Relaxed structures: NiAl7

One point defect at a time was put into NiAl7: Al vacancy (next to 12 Al); Al vacancy (next to 10 Al and 2 Ni); Ni vacancy. The perfect cell has 64 atoms. Its lattice was held, and the atoms relaxed.

NiAl7 (Fm-3m), relaxed in BEEF-vdW (VASP):
{"group": "Fm-3m", "cell": {"a": 7.863}, "sites": [["Al", "4b", 0, 0, 0.5], ["Al", "24d", 0, 0.25, 0.25], ["Ni", "4a", 0, 0, 0]]}

NiAl7 (Fm-3m), relaxed in r2SCAN+rVV10 (our DFT code):
{"group": "Fm-3m", "cell": {"a": 7.791}, "sites": [["Al", "4b", 0, 0, 0.5], ["Al", "24d", 0, 0.25, 0.25], ["Ni", "4a", 0, 0, 0]]}

A neutral Al vacancy (next to 12 Al) in NiAl7 (Fm-3m), 64-atom cell, relaxed in r2SCAN (our DFT code):
{"group": "Fm-3m", "cell": {"a": 15.603}, "sites": [["Al", "4a", 0, 0, 0], ["Al", "24d", 0, 0.25, 0.25], ["Al", "48h", 0, 0.1248, 0.1248], ["Al", "48i", 0, 0.1241, 0.3759], ["Al", "96k", 0.1244, 0.1244, 0.2501], ["Ni", "8c", 0.25, 0.25, 0.25], ["Ni", "24e", 0, 0, 0.2536]]}

A neutral Al vacancy (next to 12 Al) in NiAl7 (Fm-3m), 64-atom cell, relaxed in PBEsol (our DFT code):
{"group": "Fm-3m", "cell": {"a": 15.637}, "sites": [["Al", "4a", 0, 0, 0], ["Al", "24d", 0, 0.25, 0.25], ["Al", "48h", 0, 0.1249, 0.1249], ["Al", "48i", 0, 0.1237, 0.3763], ["Al", "96k", 0.1243, 0.1243, 0.2502], ["Ni", "8c", 0.25, 0.25, 0.25], ["Ni", "24e", 0, 0, 0.2539]]}

A neutral Al vacancy (next to 12 Al) in NiAl7 (Fm-3m), 64-atom cell, relaxed in BEEF-vdW (VASP):
{"group": "Fm-3m", "cell": {"a": 15.726}, "sites": [["Al", "4a", 0, 0, 0], ["Al", "24d", 0, 0.25, 0.25], ["Al", "48h", 0, 0.1248, 0.1248], ["Al", "48i", 0, 0.1235, 0.3765], ["Al", "96k", 0.1243, 0.1243, 0.2502], ["Ni", "8c", 0.25, 0.25, 0.25], ["Ni", "24e", 0, 0, 0.252]]}

A neutral Al vacancy (next to 12 Al) in NiAl7 (Fm-3m), 64-atom cell, relaxed in r2SCAN+rVV10 (our DFT code):
{"group": "Fm-3m", "cell": {"a": 15.583}, "sites": [["Al", "4a", 0, 0, 0], ["Al", "24d", 0, 0.25, 0.25], ["Al", "48h", 0, 0.1249, 0.1249], ["Al", "48i", 0, 0.124, 0.376], ["Al", "96k", 0.1244, 0.1244, 0.2501], ["Ni", "8c", 0.25, 0.25, 0.25], ["Ni", "24e", 0, 0, 0.2534]]}

A neutral Al vacancy (next to 10 Al and 2 Ni) in NiAl7 (Fm-3m), 64-atom cell, relaxed in r2SCAN (our DFT code):
{"group": "Immm", "cell": {"a": 11.033, "b": 11.033, "c": 15.603}, "sites": [["Al", "2a", 0, 0, 0], ["Al", "2c", 0, 0, 0.5], ["Al", "2d", 0, 0.5, 0], ["Al", "4g", 0, 0.2517, 0], ["Al", "4h", 0, 0.2513, 0.5], ["Al", "4i", 0, 0, 0.2498], ["Al", "4j", 0, 0.5, 0.2521], ["Al", "8k", 0.25, 0.25, 0.25], ["Al", "8m", 0.2495, 0.5, 0.2505], ["Al", "8n", 0.2483, 0.2522, 0], ["Al", "16o", 0.1244, 0.3755, 0.1256], ["Al", "16o", 0.1245, 0.126, 0.1247], ["Al", "16o", 0.1251, 0.1253, 0.3745], ["Al", "16o", 0.1252, 0.3777, 0.3795], ["Ni", "4e", 0.2332, 0, 0], ["Ni", "4f", 0.2478, 0, 0.5], ["Ni", "8l", 0, 0.2481, 0.2475]]}

A neutral Al vacancy (next to 10 Al and 2 Ni) in NiAl7 (Fm-3m), 64-atom cell, relaxed in PBEsol (our DFT code):
{"group": "Immm", "cell": {"a": 11.057, "b": 11.057, "c": 15.637}, "sites": [["Al", "2a", 0, 0, 0], ["Al", "2c", 0, 0, 0.5], ["Al", "2d", 0, 0.5, 0], ["Al", "4g", 0, 0.2523, 0], ["Al", "4h", 0, 0.2506, 0.5], ["Al", "4i", 0, 0, 0.2494], ["Al", "4j", 0, 0.5, 0.2533], ["Al", "8k", 0.25, 0.25, 0.25], ["Al", "8m", 0.2492, 0.5, 0.2512], ["Al", "8n", 0.2477, 0.2546, 0], ["Al", "16o", 0.1241, 0.3757, 0.1263], ["Al", "16o", 0.1246, 0.1262, 0.1243], ["Al", "16o", 0.1251, 0.1253, 0.374], ["Al", "16o", 0.1253, 0.3784, 0.3815], ["Ni", "4e", 0.2329, 0, 0], ["Ni", "4f", 0.2474, 0, 0.5], ["Ni", "8l", 0, 0.2465, 0.2462]]}

A neutral Al vacancy (next to 10 Al and 2 Ni) in NiAl7 (Fm-3m), 64-atom cell, relaxed in BEEF-vdW (VASP):
{"group": "Immm", "cell": {"a": 11.12, "b": 11.12, "c": 15.726}, "sites": [["Al", "2a", 0, 0, 0], ["Al", "2c", 0, 0, 0.5], ["Al", "2d", 0, 0.5, 0], ["Al", "4g", 0, 0.2519, 0], ["Al", "4h", 0, 0.252, 0.5], ["Al", "4i", 0, 0, 0.2498], ["Al", "4j", 0, 0.5, 0.2521], ["Al", "8k", 0.25, 0.25, 0.25], ["Al", "8m", 0.2495, 0.5, 0.2506], ["Al", "8n", 0.2482, 0.2526, 0], ["Al", "16o", 0.1244, 0.3756, 0.1257], ["Al", "16o", 0.1246, 0.1261, 0.1246], ["Al", "16o", 0.1248, 0.3781, 0.3801], ["Al", "16o", 0.1251, 0.1253, 0.3744], ["Ni", "4e", 0.2355, 0, 0], ["Ni", "4f", 0.2482, 0, 0.5], ["Ni", "8l", 0, 0.2485, 0.2474]]}

A neutral Al vacancy (next to 10 Al and 2 Ni) in NiAl7 (Fm-3m), 64-atom cell, relaxed in r2SCAN+rVV10 (our DFT code):
{"group": "Immm", "cell": {"a": 11.019, "b": 11.019, "c": 15.583}, "sites": [["Al", "2a", 0, 0, 0], ["Al", "2c", 0, 0, 0.5], ["Al", "2d", 0, 0.5, 0], ["Al", "4g", 0, 0.2518, 0], ["Al", "4h", 0, 0.2514, 0.5], ["Al", "4i", 0, 0, 0.2498], ["Al", "4j", 0, 0.5, 0.2521], ["Al", "8k", 0.25, 0.25, 0.25], ["Al", "8m", 0.2495, 0.5, 0.2506], ["Al", "8n", 0.2483, 0.2523, 0], ["Al", "16o", 0.1245, 0.3755, 0.1257], ["Al", "16o", 0.1245, 0.126, 0.1247], ["Al", "16o", 0.1251, 0.1253, 0.3744], ["Al", "16o", 0.1251, 0.3779, 0.3798], ["Ni", "4e", 0.2335, 0, 0], ["Ni", "4f", 0.2478, 0, 0.5], ["Ni", "8l", 0, 0.2483, 0.2476]]}

A neutral Ni vacancy in NiAl7 (Fm-3m), 64-atom cell, relaxed in r2SCAN (our DFT code):
{"group": "Fm-3m", "cell": {"a": 15.603}, "sites": [["Al", "8c", 0.25, 0.25, 0.25], ["Al", "24e", 0, 0, 0.2491], ["Al", "48h", 0, 0.1279, 0.1279], ["Al", "48i", 0, 0.1249, 0.3751], ["Al", "96k", 0.1253, 0.1253, 0.2511], ["Ni", "4b", 0, 0, 0.5], ["Ni", "24d", 0, 0.25, 0.25]]}

A neutral Ni vacancy in NiAl7 (Fm-3m), 64-atom cell, relaxed in PBEsol (our DFT code):
{"group": "Fm-3m", "cell": {"a": 15.637}, "sites": [["Al", "8c", 0.25, 0.25, 0.25], ["Al", "24e", 0, 0, 0.2491], ["Al", "48h", 0, 0.1278, 0.1278], ["Al", "48i", 0, 0.1249, 0.3751], ["Al", "96k", 0.1253, 0.1253, 0.2511], ["Ni", "4b", 0, 0, 0.5], ["Ni", "24d", 0, 0.25, 0.25]]}

A neutral Ni vacancy in NiAl7 (Fm-3m), 64-atom cell, relaxed in BEEF-vdW (VASP):
{"group": "Fm-3m", "cell": {"a": 15.726}, "sites": [["Al", "8c", 0.25, 0.25, 0.25], ["Al", "24e", 0, 0, 0.2492], ["Al", "48h", 0, 0.1271, 0.1271], ["Al", "48i", 0, 0.125, 0.375], ["Al", "96k", 0.1252, 0.1252, 0.251], ["Ni", "4b", 0, 0, 0.5], ["Ni", "24d", 0, 0.25, 0.25]]}

A neutral Ni vacancy in NiAl7 (Fm-3m), 64-atom cell, relaxed in r2SCAN+rVV10 (our DFT code):
{"group": "Fm-3m", "cell": {"a": 15.583}, "sites": [["Al", "8c", 0.25, 0.25, 0.25], ["Al", "24e", 0, 0, 0.2491], ["Al", "48h", 0, 0.1278, 0.1278], ["Al", "48i", 0, 0.1249, 0.3751], ["Al", "96k", 0.1253, 0.1253, 0.2511], ["Ni", "4b", 0, 0, 0.5], ["Ni", "24d", 0, 0.25, 0.25]]}
